Relaxed structures: CoPt

The crystal structure of CoPt was changed from CsCl type to CuPt type or P4/mmm. The composition was held, and the atoms and the lattice relaxed within each structure's symmetry.

CoPt (Pm-3m), spin-polarized, unstable to distortion according to a learned potential, relaxed in PBE (VASP):
{"group": "Pm-3m", "cell": {"a": 3.012}, "sites": [["Co", "1b", 0.5, 0.5, 0.5], ["Pt", "1a", 0, 0, 0]]}
